Tetragonal Na6O2BrI from first principles

This crystal was built from K6O2BrI (P4/mmm; itself made from K3OI by substitution) by replacing K by Na.

How was it computed?
We optimised the atoms and lattice with plane-wave PBE in VASP, keeping the symmetry. We then ran the hybrid HSE06@PBE (GPAW) and r2SCAN (VASP) on the result. For comparison we relaxed it with the machine-learned potential SevenNet-0.

Computing times, on virtual CPUs of a shared server
Method | k-points | One run
PBE (VASP) | 5×5×3 | not given
r2SCAN (VASP) | 5×5×3 | not given
HSE06@PBE (GPAW) | 3×3×2 | 2 min on 4 CPUs
SevenNet-0 | n/a | under 1 s on 1 CPU
One run is the wall time to compute the 10-atom cell from scratch, at fixed geometry with those k-points, plus any analysis of its bands, orbitals and charges, which differs between methods.

Spin-orbit coupling is left out of the properties listed below, though the crystal holds I. The formation energy's elemental references include the Br2 molecule and the I2 molecule.

Where are the atoms?
The crystal is tetragonal (P4/mmm). Its primitive cell in fractional coordinates:
a, b, c = 4.675, 4.675, 9.351 Å; α, β, γ = 90°, 90°, 90°
O 0 0 0.7537
O 0 0 0.2463
Na 0 0 0
Na 0 0.5 0.7573
Na 0.5 0 0.7573
Na 0 0 0.5
Na 0 0.5 0.2427
Na 0.5 0 0.2427
Br 0.5 0.5 0
I 0.5 0.5 0.5

What does the calculation predict?
Band gap (eV): PBE gives 1.90, HSE06@PBE gives 3.38, r2SCAN gives 2.49
Formation energy (eV/atom): PBE gives −1.359, SevenNet-0 gives −1.377
Volume per atom (Å³): PBE gives 20.44, SevenNet-0 gives 20.33
Bulk modulus (GPa): PBE gives 30, SevenNet-0 gives 36
Harmonic-mean electron mass (m_e): PBE gives 0.286, r2SCAN gives 0.319
Harmonic-mean hole mass (m_e): PBE gives 1.36, r2SCAN gives 1.62
Shear modulus (GPa): PBE gives 21, SevenNet-0 gives 22
Highest TO phonon at Γ (cm⁻¹): PBE gives 363, SevenNet-0 gives 365

In PBE the gap is direct; the valence edge is mainly O p.

What is known of its stability?
At 0 K, PBE finds no imaginary vibration at the zone centre.